LaCuTe (P4/nmm)

This crystal was derived from LaAuTe (P4/nmm) by replacing Au by Cu.

Structure relaxed by r2SCAN in our DFT code. Relaxed separately: PBEsol (our DFT code) and the machine-learned potential PET-OMat-S.

Computing times, on virtual CPUs of a shared Intel Xeon server
Method | k-points | One run
r2SCAN (our DFT code) | 8×8×4 | 2 min on 1 CPU
PBEsol (our DFT code) | 8×8×4 | 59 s on 1 CPU
r2SCAN+SOC (our DFT code) | 8×8×4 | 3.8 min on 2 CPUs
TASK (VASP) | 8×8×4 | not given
HISS (our DFT code) | 8×8×4 | 2.5 min on 6 CPUs
HSE06 (our DFT code) | 8×8×4 | 3 min on 6 CPUs
PET-OMat-S | n/a | under 1 s on 1 CPU
One run is the wall time to compute the 6-atom cell from scratch, at fixed geometry with those k-points, plus any analysis of its bands, orbitals and charges, which differs between methods.

A machine-learned potential finds that this structure, once disturbed, distorts and gains at least 137 meV per atom. The density of states is a broadened average over interpolated bands, and can be 20% or more from the value at the Fermi level itself.

The crystal is tetragonal, P4/nmm (No. 129, origin choice 1), with a = 4.446 Å, c = 8.483 Å. Its sites are Te 2c (0, 1/2, 0.347); La 2c (1/2, 0, 0.254); Cu 2a (0, 0, 0).

Formation energy (eV/atom): r2SCAN gives −0.833, PBEsol gives −0.687, PET-OMat-S gives −0.759
Volume per atom (Å³): r2SCAN gives 27.94, PBEsol gives 26.16, PET-OMat-S gives 27.59
Density of states at E_F (states/eV per atom): r2SCAN gives 0.15, PBEsol gives 0.16
Highest phonon at Γ (cm⁻¹): r2SCAN gives 137, PBEsol gives 149, PET-OMat-S gives 142

It has no band gap in r2SCAN, and the states at the Fermi level are mainly La d and Te p. It has none in HISS or HSE06 either.

At 0 K, r2SCAN finds it unstable, with imaginary vibration at the zone centre (down to 59i cm⁻¹).